Relaxed structures: InNiO3

In InNiO3, one Ni atom in 8 was replaced by Co, Cd or Sn. All runs used one cell of 40 atoms, in which the atoms and the lattice relaxed.

InNiO3 (R3c), spin-polarized, relaxed in PBEsol:
{"group": "R3c", "cell": {"a": 5.196, "c": 13.323}, "sites": [["In", "6a", 0, 0, 0.2828], ["Ni", "6a", 0, 0, 0.0008], ["O", "18b", 0.0654, 0.3494, 0.0732]]}

Co substituting for Ni in InNiO3 (R3c), 1 in 8, spin-polarized, relaxed in PBEsol:
{"group": "R3", "cell": {"a": 10.39, "c": 13.297}, "sites": [["Co", "3a", 0, 0, 0.9996], ["In", "3a", 0, 0, 0.2183], ["In", "3a", 0, 0, 0.7168], ["In", "9b", 0.1663, 0.8325, 0.0505], ["In", "9b", 0.1667, 0.3337, 0.5509], ["Ni", "3a", 0, 0, 0.4986], ["Ni", "9b", 0, 0.4998, 0.4981], ["Ni", "9b", 0.1665, 0.3335, 0.3325], ["O", "9b", 0.0302, 0.8594, 0.9296], ["O", "9b", 0.0327, 0.3582, 0.9267], ["O", "9b", 0.0329, 0.1752, 0.4265], ["O", "9b", 0.0338, 0.6754, 0.4266], ["O", "9b", 0.1412, 0.6746, 0.9266], ["O", "9b", 0.1422, 0.4674, 0.4263], ["O", "9b", 0.1541, 0.0211, 0.0929], ["O", "9b", 0.1591, 0.1342, 0.5931]]}

Cd substituting for Ni in InNiO3 (R3c), 1 in 8, spin-polarized, relaxed in PBEsol:
{"group": "R3", "cell": {"a": 10.487, "c": 13.555}, "sites": [["Cd", "3a", 0, 0, 0.9859], ["In", "3a", 0, 0, 0.2097], ["In", "3a", 0, 0, 0.7166], ["In", "9b", 0.0056, 0.5018, 0.2114], ["In", "9b", 0.1683, 0.8309, 0.0513], ["Ni", "3a", 0, 0, 0.5019], ["Ni", "9b", 0.0003, 0.5, 0.9958], ["Ni", "9b", 0.1673, 0.8307, 0.8366], ["O", "9b", 0.0284, 0.6699, 0.4277], ["O", "9b", 0.0317, 0.1702, 0.4282], ["O", "9b", 0.033, 0.3524, 0.9285], ["O", "9b", 0.0334, 0.8343, 0.923], ["O", "9b", 0.1416, 0.4717, 0.4314], ["O", "9b", 0.1484, 0.6767, 0.9264], ["O", "9b", 0.1546, 0.1309, 0.5929], ["O", "9b", 0.1704, 0.0237, 0.1001]]}

Sn substituting for Ni in InNiO3 (R3c), 1 in 8, spin-polarized, relaxed in PBEsol:
{"group": "R3", "cell": {"a": 10.48, "c": 13.574}, "sites": [["In", "3a", 0, 0, 0.222], ["In", "3a", 0, 0, 0.7124], ["In", "9b", 0.0071, 0.503, 0.2138], ["In", "9b", 0.1696, 0.8279, 0.0478], ["Ni", "3a", 0, 0, 0.4973], ["Ni", "9b", 0.1664, 0.3343, 0.8312], ["Ni", "9b", 0.1668, 0.3344, 0.3347], ["O", "9b", 0.0279, 0.8463, 0.9254], ["O", "9b", 0.0285, 0.3553, 0.9306], ["O", "9b", 0.0321, 0.6766, 0.4253], ["O", "9b", 0.0359, 0.1772, 0.4249], ["O", "9b", 0.1416, 0.6703, 0.9284], ["O", "9b", 0.1468, 0.4679, 0.4277], ["O", "9b", 0.1576, 0.0137, 0.0978], ["O", "9b", 0.1621, 0.1337, 0.5944], ["Sn", "3a", 0, 0, 0.9971]]}
